Computed properties of PbZnSe2 (Pmn21)

This crystal was derived from HgZnSe2 (Pmn21) by replacing Hg by Pb.

Structure relaxed by r2SCAN in our DFT code. Relaxed separately: PBEsol (our DFT code).

Computing times, on virtual CPUs of a shared AMD EPYC server
Method | k-points | One run
r2SCAN (our DFT code) | 6×3×4 | 69 s on 1 CPU
PBEsol (our DFT code) | 6×3×4 | 39 s on 1 CPU
mBJ (VASP) | 6×3×4 | not given
TASK (GPAW) | 6×3×4 | not given
HISS (our DFT code) | 3×2×2 | 76 s on 1 CPU
HSE06 (VASP) | 4×2×3 | not given
evGW@r2SCAN (VASP) | 2×1×2 | not given
One run is the wall time to compute the 8-atom cell from scratch, at fixed geometry with those k-points, plus any analysis of its bands, orbitals and charges, which differs between methods. Semilocal runs correct the energies, forces and stresses of HSE06 (VASP) for a coarse k-mesh, and a single run's time leaves them out.

The cell's proportions changed by 51% as it relaxed. Spin-orbit coupling is left out of the properties listed below, though the crystal holds Pb. For the thermal conductivity, force constants were fitted to randomly displaced supercells, with k-meshes of their own, for the phonons' Boltzmann equation with three-phonon, four-phonon and isotope scattering. The crystal is perfect, ordered and at its 0 K volume, and conduction and scattering by electrons are left out. With PBEsol, half of about 90 measured crystals came within a fifth and nine in ten within a factor of 1.7, not counting the softest and most anharmonic, for which no value is given. Heat that tunnels between modes is added, by Wigner's formula.

The crystal is orthorhombic (Pmn21). Its primitive cell in extended XYZ format, in Å:
8
Lattice="4.1247 0 0 0 10.5142 0 0 0 5.2501" pbc="T T T"
Zn 0 6.35 0.023
Zn 2.062 4.165 2.648
Se 0 4.275 1.302
Se 2.062 6.239 3.927
Se 0 8.618 0.972
Se 2.062 1.896 3.597
Pb 0 1.603 0.273
Pb 2.062 8.911 2.898

Property | Method and value
Band gap (eV) | r2SCAN gives 1.50, PBEsol gives 0.74
Formation energy (eV/atom) | r2SCAN gives −0.680, PBEsol gives −0.503
Volume per atom (Å³) | r2SCAN gives 28.46, PBEsol gives 26.66
Mean lattice thermal conductivity at 300 K (W/(m K)) | PBEsol gives 1.19

In r2SCAN the gap is indirect; the valence edge is mainly Se p. evGW@r2SCAN tends to overestimate gaps. The self-consistent evGW@r2SCAN in the program VASP gives a band gap of 1.97 eV. TASK in the program GPAW disagrees on the band gap, giving 2.31 eV. The hybrid HISS in our DFT code disagrees on the band gap, giving 1.98 eV.

At 0 K, r2SCAN finds a vibration that is very soft or unstable, though PBEsol finds no imaginary vibration at the zone centre.